Relaxed structures: Ni2MnSn

Films of Ni2MnSn with (110) faces were cut to different thicknesses. Each has the bulk's composition, and bare surfaces. The in-plane lattice was held at the bulk's, and all atoms relaxed.

The (110) surface of Ni2MnSn (Fm-3m), 4.2 Å film, spin-polarized, relaxed in PBEsol (Quantum ESPRESSO):
8
Lattice="4.2155 0 0 0 5.9616 0 0 0 15.1079" pbc="T T F"
Sn 2.108 0 6.24
Mn 2.108 2.981 6.488
Ni 0 1.517 6.712
Ni 0 4.445 6.712
Ni 2.108 1.464 8.396
Ni 2.108 4.498 8.396
Mn 0 0 8.62
Sn 0 2.981 8.868
